Computed properties of Mg2Pd3Si (R-3m)

This crystal was built from Mg2Ni3Si (R-3m) by replacing Ni by Pd.

How was it computed?
r2SCAN: meta-GGA DFT (VASP), gave the structure
PBEsol: plane-wave DFT (VASP), relaxed for itself
SevenNet-l3i5: machine-learned potential, relaxed for itself

Computing times, on virtual CPUs of a shared Intel Xeon server
Method | k-points | One run
r2SCAN (VASP) | 10×10×10 | 3.7 min on 2 CPUs
PBEsol (VASP) | 10×10×10 | 73 s on 1 CPU
SevenNet-l3i5 | n/a | under 1 s on 1 CPU
One run is the wall time to compute the 6-atom cell from scratch, at fixed geometry with those k-points, plus any analysis of its bands, orbitals and charges, which differs between methods.

The density of states is a broadened average over interpolated bands, and can be 20% or more from the value at the Fermi level itself.

What does the calculation predict?
Property | r2SCAN | PBEsol | SevenNet-l3i5
Formation energy (eV/atom) | −0.695 | −0.724 | −0.714
Volume per atom (Å³) | 15.97 | 15.75 | 16.30
Bulk modulus (GPa) | n/a | 134 | 119
Density of states at E_F (states/eV per atom) | 0.19 | 0.21 | n/a
Shear modulus (GPa) | n/a | 61 | 44
Debye temperature from elasticity (K) | n/a | 394 | 335
Highest phonon at Γ (cm⁻¹) | n/a | 384 | 380

It has no band gap in r2SCAN, and the states at the Fermi level are mainly Pd d and Pd p.

What is known of its stability?
At 0 K, PBEsol finds it unstable, with imaginary vibration at the zone centre (down to 34i cm⁻¹).

Where are the atoms?
{"space_group": "R-3m (No. 166, hexagonal axes)", "abc_angstrom": [5.428, 5.428, 11.266], "angles": [90, 90, 120], "sites": [["Mg", "6c", 0, 0, 0.3724], ["Si", "3a", 0, 0, 0], ["Pd", "9d", 0, 0.5, 0.5]]}